Relaxed structures: HfWO4

Shear strain was applied to HfWO4 between [001] and [010]. The strain is the decrease of the right angle between them, in hundredths of a radian. Indices refer to the conventional cell of the ordered crystal (Pc). Only the atoms relaxed in the strained cells.

HfWO4 (Pc), +2.25% shear strain between [001] and [010], relaxed in r2SCAN (VASP):
12
Lattice="-1.0637 -0.0122 -4.9077 0.0565 5.0431 -0.0002 5.2901 0.0598 -0.0186" pbc="T T T"
O 2.416 2.177 -4.544
O -0.199 2.905 -4.529
W 3.491 3.572 -3.556
W 0.818 1.497 -3.545
O -0.524 0.002 -2.798
O 2.186 5.049 -2.809
O 2.128 2.556 -2.183
O 4.786 2.566 -2.176
Hf 3.448 1.047 -1.419
Hf 0.846 4.061 -1.412
O 1.805 0.39 -0.293
O 4.496 4.723 -0.295

HfWO4 (Pc), +2.25% shear strain between [001] and [010], relaxed in PBEsol (VASP):
12
Lattice="-1.0793 -0.0121 -4.8865 0.0564 5.011 0 5.2842 0.0594 -0.0005" pbc="T T T"
O 2.395 2.173 -4.514
O -0.22 2.876 -4.512
W 0.811 1.486 -3.512
W 3.479 3.553 -3.513
O -0.481 5.004 -2.806
O 2.17 5.024 -2.806
O 2.119 2.535 -2.162
O 4.774 2.555 -2.144
Hf 3.442 1.033 -1.405
Hf 0.842 4.043 -1.407
O 1.803 0.395 -0.275
O 4.489 4.685 -0.267

HfWO4 (Pc), +4.5% shear strain between [001] and [010], relaxed in r2SCAN (VASP):
12
Lattice="-1.0637 -0.0244 -4.9077 0.1129 5.0431 -0.0004 5.2901 0.1196 -0.0186" pbc="T T T"
O 2.429 2.211 -4.551
O -0.155 2.91 -4.528
W 3.532 3.594 -3.561
W 0.83 1.498 -3.544
O -0.526 -0.008 -2.794
O 2.249 5.067 -2.806
O 2.149 2.579 -2.194
O 4.82 2.623 -2.169
Hf 3.455 1.093 -1.416
Hf 0.898 4.079 -1.411
O 1.809 0.411 -0.296
O 4.546 4.772 -0.29

HfWO4 (Pc), +4.5% shear strain between [001] and [010], relaxed in PBEsol (VASP):
12
Lattice="-1.0793 -0.0243 -4.8865 0.1128 5.011 0 5.2842 0.1189 -0.0005" pbc="T T T"
O 2.41 2.205 -4.517
O -0.176 2.881 -4.513
W 0.825 1.488 -3.513
W 3.52 3.577 -3.515
O -0.427 4.993 -2.803
O 2.231 5.041 -2.803
O 2.141 2.559 -2.172
O 4.809 2.61 -2.137
Hf 3.45 1.079 -1.403
Hf 0.893 4.062 -1.406
O 1.807 0.417 -0.278
O 4.537 4.733 -0.262

HfWO4 (Pc), +6.75% shear strain between [001] and [010], relaxed in r2SCAN (VASP):
12
Lattice="-1.0637 -0.0367 -4.9077 0.1693 5.0431 -0.0006 5.2901 0.1794 -0.0186" pbc="T T T"
O 2.441 2.248 -4.563
O -0.106 2.919 -4.526
W 3.572 3.611 -3.568
W 0.838 1.499 -3.543
O -0.525 -0.016 -2.788
O 2.313 5.083 -2.799
O 2.169 2.599 -2.209
O 4.854 2.683 -2.161
Hf 3.462 1.138 -1.412
Hf 0.951 4.099 -1.411
O 1.809 0.433 -0.298
O 4.595 4.819 -0.284

HfWO4 (Pc), +6.75% shear strain between [001] and [010], relaxed in PBEsol (VASP):
12
Lattice="-1.0793 -0.0364 -4.8865 0.1692 5.011 0 5.2842 0.1783 -0.0005" pbc="T T T"
O 2.423 2.24 -4.524
O -0.13 2.887 -4.514
W 0.836 1.49 -3.513
W 3.561 3.597 -3.52
O -0.373 4.982 -2.798
O 2.294 5.057 -2.796
O 2.162 2.58 -2.186
O 4.843 2.668 -2.13
Hf 3.457 1.124 -1.4
Hf 0.944 4.082 -1.404
O 1.811 0.438 -0.279
O 4.586 4.782 -0.256
